Relaxed structures: SrCrMn2F8

Films of SrCrMn2F8 were cut with (010) or (100) faces. Each has the bulk's composition, and bare surfaces. Indices refer to the conventional cell of the ordered crystal (Cmmm). The in-plane lattice was held at the bulk's, and all atoms relaxed.

SrCrMn2F8 (Cmmm), spin-polarized, not the ground state, relaxed in PBEsol:
{"group": "Cmmm", "cell": {"a": 7.02, "b": 7.404, "c": 6.703}, "sites": [["Cr", "2d", 0, 0, 0.5], ["F", "4i", 0, 0.3272, 0], ["F", "4j", 0, 0.319, 0.5], ["F", "8o", 0.1978, 0, 0.2859], ["Mn", "4l", 0, 0.5, 0.2628], ["Sr", "2a", 0, 0, 0]]}

The (010) surface of SrCrMn2F8 (Cmmm), 11.1 Å film, spin-polarized, not the ground state, relaxed in HSE06:
36
Lattice="6.7858 0 0 0 7.0593 0 0 0 23.0848" pbc="T T F"
F 3.393 0 6.483
F 0 0 6.647
Mn 1.778 0 7.722
Mn 5.008 0 7.722
F 1.935 2.19 7.764
F 4.85 2.19 7.764
F 1.935 4.87 7.764
F 4.85 4.87 7.764
Sr 0 3.53 7.909
Cr 3.393 3.53 7.864
F 0 0 9.16
F 3.393 0 9.15
F 3.393 3.53 10.166
F 0 3.53 10.261
Sr 0 0 11.542
Cr 3.393 0 11.542
F 1.935 1.411 11.542
F 4.851 1.411 11.542
Mn 1.796 3.53 11.542
Mn 4.99 3.53 11.542
F 1.935 5.648 11.542
F 4.851 5.648 11.542
F 0 3.53 12.824
F 3.393 3.53 12.919
F 0 0 13.925
F 3.393 0 13.935
Sr 0 3.53 15.176
Cr 3.393 3.53 15.22
F 1.935 2.19 15.32
F 4.85 2.19 15.32
F 1.935 4.87 15.32
F 4.85 4.87 15.32
Mn 1.778 0 15.363
Mn 5.008 0 15.363
F 0 0 16.438
F 3.393 0 16.602

The (010) surface of SrCrMn2F8 (Cmmm), 11.1 Å film, spin-polarized, not the ground state, relaxed in PBEsol:
36
Lattice="6.7029 0 0 0 7.0196 0 0 0 23.0848" pbc="T T F"
F 3.351 0 6.51
F 0 0 6.679
Mn 1.755 0 7.748
Mn 4.948 0 7.748
F 1.921 2.169 7.784
F 4.782 2.169 7.784
F 1.921 4.85 7.784
F 4.782 4.85 7.784
Sr 0 3.51 7.942
Cr 3.351 3.51 7.86
F 3.351 0 9.148
F 0 0 9.175
F 3.351 3.51 10.172
F 0 3.51 10.276
Sr 0 0 11.542
Cr 3.351 0 11.542
F 1.925 1.407 11.542
F 4.778 1.407 11.542
Mn 1.778 3.51 11.542
Mn 4.925 3.51 11.542
F 1.925 5.612 11.542
F 4.778 5.612 11.542
F 0 3.51 12.809
F 3.351 3.51 12.913
F 0 0 13.91
F 3.351 0 13.937
Sr 0 3.51 15.143
Cr 3.351 3.51 15.224
Mn 1.755 0 15.336
Mn 4.948 0 15.336
F 1.921 2.169 15.3
F 4.782 2.169 15.3
F 1.921 4.85 15.3
F 4.782 4.85 15.3
F 0 0 16.406
F 3.351 0 16.574

The (010) surface of SrCrMn2F8 (Cmmm), 11.1 Å film, spin-polarized, not the ground state, relaxed in r2SCAN:
36
Lattice="6.7703 0 0 0 7.01 0 0 0 23.0848" pbc="T T F"
F 3.385 0 6.539
F 0 0 6.683
Mn 1.772 0 7.777
Mn 4.998 0 7.777
F 1.941 2.161 7.85
F 4.83 2.161 7.85
F 1.941 4.849 7.85
F 4.83 4.849 7.85
Sr 0 3.505 7.897
Cr 3.385 3.505 7.931
F 0 0 9.172
F 3.385 0 9.192
F 3.385 3.505 10.177
F 0 3.505 10.26
Sr 0 0 11.542
Cr 3.385 0 11.542
F 1.935 1.41 11.542
F 4.835 1.41 11.542
Mn 1.782 3.505 11.542
Mn 4.988 3.505 11.542
F 1.935 5.6 11.542
F 4.835 5.6 11.542
F 0 3.505 12.825
F 3.385 3.505 12.908
F 0 0 13.912
F 3.385 0 13.892
F 1.941 2.161 15.235
F 4.83 2.161 15.235
Sr 0 3.505 15.188
Cr 3.385 3.505 15.154
F 1.941 4.849 15.235
F 4.83 4.849 15.235
Mn 1.772 0 15.308
Mn 4.998 0 15.308
F 0 0 16.402
F 3.385 0 16.546

The (100) surface of SrCrMn2F8 (Cmmm), 10.5 Å film, spin-polarized, not the ground state, relaxed in HSE06:
36
Lattice="6.7858 0 0 0 7.4404 0 0 0 22.7965" pbc="T T F"
F 1.984 3.72 6.553
F 4.802 3.72 6.553
F 3.393 1.251 7.683
Sr 0 3.72 7.697
F 3.393 6.189 7.683
F 0 1.244 7.849
F 0 6.196 7.849
Mn 1.759 0 7.915
Mn 5.026 0 7.915
Cr 3.393 3.72 7.882
F 1.89 3.72 9.279
F 4.895 3.72 9.279
F 1.934 0 9.996
F 4.851 0 9.996
Sr 0 0 11.398
Cr 3.393 0 11.398
F 3.393 2.339 11.398
F 0 2.406 11.398
Mn 1.772 3.72 11.398
Mn 5.014 3.72 11.398
F 0 5.034 11.398
F 3.393 5.101 11.398
F 1.934 0 12.801
F 4.851 0 12.801
F 1.89 3.72 13.517
F 4.895 3.72 13.517
Mn 1.759 0 14.882
Mn 5.026 0 14.882
F 0 1.244 14.947
Cr 3.393 3.72 14.914
F 0 6.196 14.947
F 3.393 1.251 15.113
Sr 0 3.72 15.1
F 3.393 6.189 15.113
F 1.984 3.72 16.243
F 4.802 3.72 16.243

The (100) surface of SrCrMn2F8 (Cmmm), 10.5 Å film, spin-polarized, not the ground state, relaxed in PBEsol:
36
Lattice="6.7029 0 0 0 7.4045 0 0 0 22.7965" pbc="T T F"
F 1.98 3.702 6.585
F 4.723 3.702 6.585
F 3.351 1.252 7.701
Sr 0 3.702 7.732
F 3.351 6.152 7.701
Mn 1.739 0 7.934
Mn 4.963 0 7.934
F 0 1.241 7.894
Cr 3.351 3.702 7.913
F 0 6.164 7.894
F 1.876 3.702 9.293
F 4.827 3.702 9.293
F 1.924 0 10.001
F 4.779 0 10.001
Sr 0 0 11.398
Cr 3.351 0 11.398
F 3.351 2.339 11.398
F 0 2.398 11.398
Mn 1.75 3.702 11.398
Mn 4.953 3.702 11.398
F 0 5.007 11.398
F 3.351 5.066 11.398
F 1.924 0 12.796
F 4.779 0 12.796
F 1.876 3.702 13.503
F 4.827 3.702 13.503
Mn 1.739 0 14.863
Mn 4.963 0 14.863
F 0 1.241 14.902
Cr 3.351 3.702 14.884
F 0 6.164 14.902
F 3.351 1.252 15.096
Sr 0 3.702 15.064
F 3.351 6.152 15.096
F 1.98 3.702 16.212
F 4.723 3.702 16.212
